Relaxed structures: ZrTi2N3

One point defect at a time was put into ZrTi2N3: Zr-on-Ti antisite; Ti-on-Zr antisite; H interstitial. The perfect cell has 24 atoms. Its lattice was held, and the atoms relaxed.

A neutral Zr-on-Ti antisite in ZrTi2N3 (P-3m1), 24-atom cell, relaxed in PBE (Quantum ESPRESSO):
{"group": "P3m1", "cell": {"a": 6.185, "c": 7.561}, "sites": [["N", "1a", 0, 0, 0.1839], ["N", "1b", "1/3", "2/3", 0.8176], ["N", "1c", "2/3", "1/3", 0.4999], ["N", "3d", 0.1713, 0.3425, 0.4951], ["N", "3d", 0.3404, 0.1702, 0.8223], ["N", "3d", 0.5, 0, 0.1823], ["Ti", "1b", "1/3", "2/3", 0.3419], ["Ti", "3d", 0.3391, 0.1695, 0.3378], ["Ti", "3d", 0.5006, 0.0011, 0.6591], ["Zr", "1a", 0, 0, 0.6569], ["Zr", "1c", "2/3", "1/3", 0.0014], ["Zr", "3d", 0.1674, 0.3347, 0.0028]]}

A neutral Ti-on-Zr antisite in ZrTi2N3 (P-3m1), 24-atom cell, relaxed in PBE (Quantum ESPRESSO):
{"group": "P-3m1", "cell": {"a": 6.185, "c": 7.561}, "sites": [["N", "1b", 0, 0, 0.5], ["N", "2d", "1/3", "2/3", 0.1826], ["N", "3f", 0, 0.5, 0.5], ["N", "6i", 0.163, 0.3259, 0.823], ["Ti", "1a", 0, 0, 0], ["Ti", "2d", "1/3", "2/3", 0.6551], ["Ti", "6i", 0.1642, 0.3285, 0.3382], ["Zr", "3e", 0, 0.5, 0]]}

A neutral H interstitial in ZrTi2N3 (P-3m1), 24-atom cell, relaxed in PBE (Quantum ESPRESSO):
{"group": "P3m1", "cell": {"a": 6.185, "c": 7.561}, "sites": [["H", "1a", 0, 0, 0.0894], ["N", "1a", 0, 0, 0.8037], ["N", "1b", "1/3", "2/3", 0.5026], ["N", "1c", "2/3", "1/3", 0.1789], ["N", "3d", 0.1752, 0.3504, 0.1878], ["N", "3d", 0.3339, 0.167, 0.4986], ["N", "3d", 0.5013, 0.0026, 0.8189], ["Ti", "1a", 0, 0, 0.3425], ["Ti", "1c", "2/3", "1/3", 0.6592], ["Ti", "3d", 0.0034, 0.5017, 0.3429], ["Ti", "3d", 0.1654, 0.3307, 0.6568], ["Zr", "1b", "1/3", "2/3", 0.9985], ["Zr", "3d", 0.329, 0.1645, 0]]}
